Relaxed structures: ScNi2

The amount of Cu in ScNi2 was varied, by putting it in place of one Ni atom in cells of 24 and 6 atoms. In each cell the atoms and the lattice relaxed.

ScNi2 (Fd-3m), relaxed in rVV10 (Quantum ESPRESSO):
{"group": "Fd-3m", "origin": 2, "cell": {"a": 6.933}, "sites": [["Ni", "16d", 0, 0, 0.5], ["Sc", "8a", 0.125, 0.125, 0.125]]}

Cu substituting for Ni in ScNi2 (Fd-3m), 6.25% Cu, relaxed in PBE (VASP):
{"group": "R-3m", "cell": {"a": 9.818, "c": 11.963}, "sites": [["Cu", "3a", 0, 0, 0], ["Ni", "9e", 0, 0.5, 0], ["Ni", "18g", 0, 0.2501, 0.5], ["Ni", "18h", 0.0838, 0.1675, 0.1672], ["Sc", "6c", 0, 0, 0.3757], ["Sc", "18h", 0.0027, 0.5013, 0.375]]}

Cu substituting for Ni in ScNi2 (Fd-3m), 6.25% Cu, relaxed in LDA (CP2K):
{"group": "R-3m", "cell": {"a": 9.537, "c": 11.634}, "sites": [["Cu", "3a", 0, 0, 0], ["Ni", "9e", 0, 0.5, 0], ["Ni", "18g", 0, 0.2502, 0.5], ["Ni", "18h", 0.0837, 0.1674, 0.1675], ["Sc", "6c", 0, 0, 0.3761], ["Sc", "18h", 0.0028, 0.5014, 0.375]]}

Cu substituting for Ni in ScNi2 (Fd-3m), 25% Cu, relaxed in PBE (VASP):
{"group": "R-3m", "cell": {"a": 4.968, "c": 11.897}, "sites": [["Cu", "3a", 0, 0, 0], ["Ni", "9d", 0, 0.5, 0.5], ["Sc", "6c", 0, 0, 0.3753]]}

Cu substituting for Ni in ScNi2 (Fd-3m), 25% Cu, relaxed in rVV10 (Quantum ESPRESSO):
{"group": "R-3m", "cell": {"a": 4.978, "c": 11.923}, "sites": [["Cu", "3a", 0, 0, 0], ["Ni", "9d", 0, 0.5, 0.5], ["Sc", "6c", 0, 0, 0.3753]]}

Cu substituting for Ni in ScNi2 (Fd-3m), 25% Cu, relaxed in revTPSS (VASP):
{"group": "R-3m", "cell": {"a": 4.896, "c": 11.733}, "sites": [["Cu", "3b", 0, 0, 0.5], ["Ni", "9e", 0, 0.5, 0], ["Sc", "6c", 0, 0, 0.1246]]}

Cu substituting for Ni in ScNi2 (Fd-3m), 25% Cu, relaxed in LDA (CP2K):
{"group": "R-3m", "cell": {"a": 4.82, "c": 11.598}, "sites": [["Cu", "3a", 0, 0, 0], ["Ni", "9d", 0, 0.5, 0.5], ["Sc", "6c", 0, 0, 0.3758]]}
